Crystal record: CaTl2Se2O8 (R-3m)

CaTl2Se2O8 was derived from SrTl2Se2O8 (R-3m) by replacing Sr by Ca.

Our DFT code relaxed the cell in HSE06, with our DFT code's soft PAW datasets, plane waves to 420 eV, Gaussian smearing of 0.02 eV. A copy was also relaxed with r2SCAN (our DFT code), the hybrid HISS+SOC (our DFT code) and the machine-learned potential SevenNet-0.

Computing times, on virtual CPUs of a shared Intel Xeon server
Method | k-points | One run
HSE06 (our DFT code) | 6×6×6 | 88 s on 8 CPUs
HSE06 (VASP) | 3×3×3 | not given
r2SCAN (our DFT code) | 6×6×6 | 86 s on 1 CPU
LAK (VASP) | 6×6×6 | not given
HISS+SOC (our DFT code) | 3×3×3 | 2.8 min on 4 CPUs
SevenNet-0 | n/a | under 1 s on 1 CPU
One run is the wall time to compute the 13-atom cell from scratch, at fixed geometry with those k-points, plus any analysis of its bands, orbitals and charges, which differs between methods. Semilocal runs correct the energies, forces and stresses of HSE06 (VASP) and HISS+SOC (our DFT code) for a coarse k-mesh, and a single run's time leaves them out.

A machine-learned potential finds that this structure, once disturbed, distorts and gains at least 8 meV per atom. HISS is a doubly range-separated hybrid on PBE, with exact exchange only at middle range.

Trigonal, R-3m (No. 166, hexagonal axes), with a = 5.733 Å, c = 22.955 Å
O 6c (0, 0, 0.3161), 18h (0.1768, 0.3535, 0.0768)
Se 6c (0, 0, 0.3869)
Ca 3a (0, 0, 0)
Tl 6c (0, 0, 0.2070)

Ca has 6 O at 2.49 Å; Se has 4 O at 1.63 to 1.64 Å.

Band gap (eV): HSE06 gives 5.48, r2SCAN gives 4.30, HISS+SOC gives 5.59
Formation energy (eV/atom): HSE06 gives −1.214, r2SCAN gives −1.321, SevenNet-0 gives −1.232
Volume per atom (Å³): HSE06 gives 16.76, r2SCAN gives 15.85, HISS+SOC gives 16.32, SevenNet-0 gives 17.85
Bulk modulus (GPa): SevenNet-0 gives 14
Harmonic-mean electron mass (m_e): HSE06 gives 1.125, r2SCAN gives 0.728, HISS+SOC gives 1.180
Harmonic-mean hole mass (m_e): r2SCAN gives 1.87
Highest TO phonon at Γ (cm⁻¹): HISS+SOC gives 974, SevenNet-0 gives 858

In HSE06 the gap is indirect; the valence edge is mainly Tl s and O p.

At 0 K, PBEsol in our DFT code finds it unstable, with imaginary vibration at the zone centre (down to 67i cm⁻¹).